Relaxed structures: Nb6InSn

One point defect at a time was put into Nb6InSn: Sn-on-In antisite; In-on-Sn antisite. The perfect cell has 32 atoms. Its lattice was held, and the atoms relaxed.

A neutral Sn-on-In antisite in Nb6InSn (Pm-3), 32-atom cell, relaxed in PBEsol (GPAW):
{"group": "Im-3", "cell": {"a": 10.505}, "sites": [["In", "6b", 0, 0, 0.5], ["Nb", "24g", 0, 0.2492, 0.1267], ["Nb", "24g", 0, 0.2502, 0.3739], ["Sn", "2a", 0, 0, 0], ["Sn", "8c", 0.25, 0.25, 0.25]]}

A neutral In-on-Sn antisite in Nb6InSn (Pm-3), 32-atom cell, relaxed in PBEsol (GPAW):
{"group": "Im-3", "cell": {"a": 10.505}, "sites": [["In", "2a", 0, 0, 0], ["In", "8c", 0.25, 0.25, 0.25], ["Nb", "24g", 0, 0.1235, 0.2512], ["Nb", "24g", 0, 0.3755, 0.2497], ["Sn", "6b", 0, 0, 0.5]]}
